Relaxed structures: Sn2ZnF6

In Sn2ZnF6, every Sn atom was replaced by Cd or Pb. Each began in the structure of Sn2ZnF6, and the atoms and the lattice relaxed within its symmetry.

Sn2ZnF6 (Immm), unstable to distortion according to a learned potential, relaxed in rev-vdW-DF2 (VASP):
{"group": "Immm", "cell": {"a": 4.135, "b": 5.354, "c": 12.205}, "sites": [["F", "4g", 0, 0.251, 0], ["F", "8l", 0, 0.246, 0.3704], ["Sn", "4i", 0, 0, 0.151], ["Zn", "2c", 0, 0, 0.5]]}

Cd2ZnF6 (Immm), unstable to distortion according to a learned potential, relaxed in rev-vdW-DF2 (VASP):
{"group": "Immm", "cell": {"a": 3.804, "b": 5.328, "c": 11.089}, "sites": [["Cd", "4i", 0, 0, 0.1645], ["F", "4g", 0, 0.267, 0], ["F", "8l", 0, 0.2415, 0.3411], ["Zn", "2c", 0, 0, 0.5]]}

Pb2ZnF6 (Immm), held on the lattice of Sn2ZnF6, relaxed in rev-vdW-DF2 (VASP):
{"group": "Immm", "cell": {"a": 4.135, "b": 5.354, "c": 12.205}, "sites": [["F", "4g", 0, 0.2647, 0], ["F", "8l", 0, 0.2376, 0.3637], ["Pb", "4i", 0, 0, 0.1576], ["Zn", "2c", 0, 0, 0.5]]}
